Relaxed structures: GaAl4P4As

Hydrostatic pressure was applied to GaAl4P4As. The atoms and the lattice relaxed at each pressure.

GaAl4P4As (R3m), relaxed in r2SCAN+D4 (our DFT code):
{"group": "R3m", "cell": {"a": 3.886, "c": 47.592}, "sites": [["Al", "3a", 0, 0, 0.4016], ["Al", "3a", 0, 0, 0.5991], ["Al", "3a", 0, 0, 0.8008], ["Al", "3a", 0, 0, 0.9985], ["As", "3a", 0, 0, 0.0498], ["Ga", "3a", 0, 0, 0.2], ["P", "3a", 0, 0, 0.2496], ["P", "3a", 0, 0, 0.4512], ["P", "3a", 0, 0, 0.6489], ["P", "3a", 0, 0, 0.8504]]}

GaAl4P4As (R3m), relaxed in LDA (CP2K):
{"group": "R3m", "cell": {"a": 3.864, "c": 47.325}, "sites": [["Al", "3a", 0, 0, 0.0016], ["Al", "3a", 0, 0, 0.1992], ["Al", "3a", 0, 0, 0.4009], ["Al", "3a", 0, 0, 0.5984], ["As", "3a", 0, 0, 0.9502], ["Ga", "3a", 0, 0, 0.8], ["P", "3a", 0, 0, 0.1496], ["P", "3a", 0, 0, 0.3512], ["P", "3a", 0, 0, 0.5487], ["P", "3a", 0, 0, 0.7504]]}

GaAl4P4As (R3m), at 2 GPa, relaxed in r2SCAN (our DFT code):
{"group": "R3m", "cell": {"a": 3.87, "c": 47.398}, "sites": [["Al", "3a", 0, 0, 0.0015], ["Al", "3a", 0, 0, 0.1992], ["Al", "3a", 0, 0, 0.4009], ["Al", "3a", 0, 0, 0.5984], ["As", "3a", 0, 0, 0.9502], ["Ga", "3a", 0, 0, 0.8], ["P", "3a", 0, 0, 0.1496], ["P", "3a", 0, 0, 0.3511], ["P", "3a", 0, 0, 0.5488], ["P", "3a", 0, 0, 0.7504]]}

GaAl4P4As (R3m), at 2 GPa, relaxed in PBEsol (our DFT code):
{"group": "R3m", "cell": {"a": 3.863, "c": 47.315}, "sites": [["Al", "3a", 0, 0, 0.0016], ["Al", "3a", 0, 0, 0.1991], ["Al", "3a", 0, 0, 0.4009], ["Al", "3a", 0, 0, 0.5983], ["As", "3a", 0, 0, 0.9503], ["Ga", "3a", 0, 0, 0.8], ["P", "3a", 0, 0, 0.1495], ["P", "3a", 0, 0, 0.3512], ["P", "3a", 0, 0, 0.5487], ["P", "3a", 0, 0, 0.7504]]}

GaAl4P4As (R3m), at 2 GPa, relaxed in LDA (CP2K):
{"group": "R3m", "cell": {"a": 3.835, "c": 46.974}, "sites": [["Al", "3a", 0, 0, 0.0016], ["Al", "3a", 0, 0, 0.1992], ["Al", "3a", 0, 0, 0.4009], ["Al", "3a", 0, 0, 0.5984], ["As", "3a", 0, 0, 0.9502], ["Ga", "3a", 0, 0, 0.8], ["P", "3a", 0, 0, 0.1496], ["P", "3a", 0, 0, 0.3512], ["P", "3a", 0, 0, 0.5487], ["P", "3a", 0, 0, 0.7504]]}

GaAl4P4As (R3m), at 4 GPa, relaxed in r2SCAN (our DFT code):
{"group": "R3m", "cell": {"a": 3.844, "c": 47.08}, "sites": [["Al", "3a", 0, 0, 0.0015], ["Al", "3a", 0, 0, 0.1992], ["Al", "3a", 0, 0, 0.4009], ["Al", "3a", 0, 0, 0.5984], ["As", "3a", 0, 0, 0.9502], ["Ga", "3a", 0, 0, 0.8], ["P", "3a", 0, 0, 0.1496], ["P", "3a", 0, 0, 0.3511], ["P", "3a", 0, 0, 0.5487], ["P", "3a", 0, 0, 0.7504]]}

GaAl4P4As (R3m), at 4 GPa, relaxed in PBEsol (our DFT code):
{"group": "R3m", "cell": {"a": 3.836, "c": 46.986}, "sites": [["Al", "3a", 0, 0, 0.0016], ["Al", "3a", 0, 0, 0.1991], ["Al", "3a", 0, 0, 0.4009], ["Al", "3a", 0, 0, 0.5983], ["As", "3a", 0, 0, 0.9503], ["Ga", "3a", 0, 0, 0.8], ["P", "3a", 0, 0, 0.1495], ["P", "3a", 0, 0, 0.3512], ["P", "3a", 0, 0, 0.5486], ["P", "3a", 0, 0, 0.7504]]}

GaAl4P4As (R3m), at 4 GPa, relaxed in LDA (CP2K):
{"group": "R3m", "cell": {"a": 3.809, "c": 46.655}, "sites": [["Al", "3a", 0, 0, 0.0016], ["Al", "3a", 0, 0, 0.1992], ["Al", "3a", 0, 0, 0.4009], ["Al", "3a", 0, 0, 0.5984], ["As", "3a", 0, 0, 0.9502], ["Ga", "3a", 0, 0, 0.8], ["P", "3a", 0, 0, 0.1496], ["P", "3a", 0, 0, 0.3512], ["P", "3a", 0, 0, 0.5487], ["P", "3a", 0, 0, 0.7504]]}

GaAl4P4As (R3m), at 6 GPa, relaxed in r2SCAN (our DFT code):
{"group": "R3m", "cell": {"a": 3.82, "c": 46.787}, "sites": [["Al", "3a", 0, 0, 0.0015], ["Al", "3a", 0, 0, 0.1992], ["Al", "3a", 0, 0, 0.4009], ["Al", "3a", 0, 0, 0.5984], ["As", "3a", 0, 0, 0.9503], ["Ga", "3a", 0, 0, 0.8], ["P", "3a", 0, 0, 0.1495], ["P", "3a", 0, 0, 0.3511], ["P", "3a", 0, 0, 0.5487], ["P", "3a", 0, 0, 0.7504]]}

GaAl4P4As (R3m), at 6 GPa, relaxed in PBEsol (our DFT code):
{"group": "R3m", "cell": {"a": 3.811, "c": 46.685}, "sites": [["Al", "3a", 0, 0, 0.0016], ["Al", "3a", 0, 0, 0.1991], ["Al", "3a", 0, 0, 0.4009], ["Al", "3a", 0, 0, 0.5983], ["As", "3a", 0, 0, 0.9503], ["Ga", "3a", 0, 0, 0.8], ["P", "3a", 0, 0, 0.1495], ["P", "3a", 0, 0, 0.3512], ["P", "3a", 0, 0, 0.5486], ["P", "3a", 0, 0, 0.7505]]}

GaAl4P4As (R3m), at 6 GPa, relaxed in LDA (CP2K):
{"group": "R3m", "cell": {"a": 3.785, "c": 46.362}, "sites": [["Al", "3a", 0, 0, 0.0016], ["Al", "3a", 0, 0, 0.1992], ["Al", "3a", 0, 0, 0.4009], ["Al", "3a", 0, 0, 0.5983], ["As", "3a", 0, 0, 0.9503], ["Ga", "3a", 0, 0, 0.8], ["P", "3a", 0, 0, 0.1496], ["P", "3a", 0, 0, 0.3512], ["P", "3a", 0, 0, 0.5487], ["P", "3a", 0, 0, 0.7504]]}

GaAl4P4As (R3m), at 8 GPa, relaxed in r2SCAN (our DFT code):
{"group": "R3m", "cell": {"a": 3.798, "c": 46.516}, "sites": [["Al", "3a", 0, 0, 0.0015], ["Al", "3a", 0, 0, 0.1992], ["Al", "3a", 0, 0, 0.4009], ["Al", "3a", 0, 0, 0.5984], ["As", "3a", 0, 0, 0.9503], ["Ga", "3a", 0, 0, 0.8], ["P", "3a", 0, 0, 0.1495], ["P", "3a", 0, 0, 0.3511], ["P", "3a", 0, 0, 0.5487], ["P", "3a", 0, 0, 0.7504]]}

GaAl4P4As (R3m), at 8 GPa, relaxed in PBEsol (our DFT code):
{"group": "R3m", "cell": {"a": 3.789, "c": 46.406}, "sites": [["Al", "3a", 0, 0, 0.0016], ["Al", "3a", 0, 0, 0.1991], ["Al", "3a", 0, 0, 0.4009], ["Al", "3a", 0, 0, 0.5983], ["As", "3a", 0, 0, 0.9503], ["Ga", "3a", 0, 0, 0.8], ["P", "3a", 0, 0, 0.1494], ["P", "3a", 0, 0, 0.3512], ["P", "3a", 0, 0, 0.5486], ["P", "3a", 0, 0, 0.7505]]}

GaAl4P4As (R3m), at 8 GPa, relaxed in r2SCAN+D4 (our DFT code):
{"group": "R3m", "cell": {"a": 3.787, "c": 46.387}, "sites": [["Al", "3a", 0, 0, 0.0015], ["Al", "3a", 0, 0, 0.1992], ["Al", "3a", 0, 0, 0.4009], ["Al", "3a", 0, 0, 0.5984], ["As", "3a", 0, 0, 0.9503], ["Ga", "3a", 0, 0, 0.8], ["P", "3a", 0, 0, 0.1495], ["P", "3a", 0, 0, 0.3511], ["P", "3a", 0, 0, 0.5487], ["P", "3a", 0, 0, 0.7504]]}

GaAl4P4As (R3m), at 8 GPa, relaxed in LDA (CP2K):
{"group": "R3m", "cell": {"a": 3.763, "c": 46.09}, "sites": [["Al", "3a", 0, 0, 0.0016], ["Al", "3a", 0, 0, 0.1992], ["Al", "3a", 0, 0, 0.4009], ["Al", "3a", 0, 0, 0.5983], ["As", "3a", 0, 0, 0.9503], ["Ga", "3a", 0, 0, 0.8], ["P", "3a", 0, 0, 0.1496], ["P", "3a", 0, 0, 0.3511], ["P", "3a", 0, 0, 0.5486], ["P", "3a", 0, 0, 0.7504]]}
